Monoclinic Ca2CdCrO5 from first principles

The starting structure is that of Ca2MnGaO5 (Cc), with Ga replaced by Cr, and Mn replaced by Cd.

VASP relaxed the atoms and the lattice in PBE+U, with PBE PAW potentials (O, Ca_pv, Cr_pv, Cd), a 520 eV cutoff, Gaussian smearing of 0.05 eV, U = 3.7 eV on Cr d and 4×4×4 k-points along the computed cell's own vectors. r2SCAN was run once at that geometry, with no U, from the same starting spins. Its potential for Cr has the 3p shell in the core. The spins are collinear and spin–orbit coupling is left out, so no moment has an orbital part. An atom's moment is the part within a sphere round it, so the atoms' moments needn't add up to the cell's. In a test, such moments on V to Ni lay typically 0.2 to 0.4 μB from measured ordered moments. In a test, a search of spin orders like the one below ended with antiparallel spins for three in four known antiferromagnets, and with parallel ones for seven in eight ferromagnets.

Computing times, on virtual CPUs of a shared Intel Xeon server
Method | k-points | Work | Runs | Total CPU time
PBE+U (VASP) | 4×4×4 | 1 cell of 18 atoms, relaxed | 5 | 3.6 h
r2SCAN (VASP) | 4×4×4 | 1 cell of 18 atoms, fixed geometry | 1 | 78 min
A total includes any relaxation, mostly from another method's geometry, and further runs for band edges, spin states, other properties or references, whose cells and meshes can differ.

In a metal, r2SCAN tends to overstate moments. The PBE+U formation energy is against the pure elements, each relaxed by the same method but with no U on Cr. It includes the fitted corrections of Wang et al. (2021) that the Materials Project uses: −0.687 eV for each O and −1.999 eV for each Cr. In a test on known compounds, such values lay typically 0.05 eV per atom from measured enthalpies, and over 0.18 in one case of ten. It doesn't show whether the crystal is stable against other compounds.

Property | Method and value
Net spin moment of the 18-atom cell | PBE+U gives 4.12 μB, r2SCAN gives 4.12 μB
Formation energy | PBE+U gives −2.361 eV/atom
Volume | PBE+U gives 14.76 Å³ per atom

In PBE+U the state given has parallel spins, and no gap or one of under 0.1 eV. Its spins started with sizes of 4 μB on Cr. The crystal was first relaxed from a start with parallel spins, and one other pattern of signs was then tried at that geometry. The first state is the one given. The other had antiparallel spins that cancel, and lay 26 meV per atom of Cr above it. An order that wasn't tried may lie lower. The relaxation kept the symmetry of the atoms and their starting spins. Any distortions of under 0.02 Å were then averaged out.

The crystal is monoclinic, Cc (No. 9), with a = 16.331 Å, b = 5.764 Å, c = 6.029 Å, β = 110.5°. These and the sites are of the conventional cell, and the computed one has 18 atoms.

Element | Site | Position | Spin moment in PBE+U (μB) | Spin moment in r2SCAN (μB)
O | 4a | 0.0025, 0.0683, 0.0854 | −0.04 | −0.02
O | 4a | 0.0908, 0.6360, 0.2809 | −0.05 | −0.01
O | 4a | 0.4076, 0.1374, 0.1978 | −0.04 | 0.00
O | 4a | 0.2785, 0.5717, 0.1946 | 0.00 | 0.00
O | 4a | 0.2199, 0.0681, 0.2705 | 0.00 | 0.00
Ca | 4a | 0.3547, 0.2348, 0.5139 | 0.00 | 0.00
Ca | 4a | 0.1436, 0.2573, 0.4562 | 0.01 | 0.01
Cr | 4a | 0.0024, 0.1920, 0.7820 | 2.12 | 1.98
Cd | 4a | 0.2499, 0.7483, 0.4846 | 0.00 | 0.00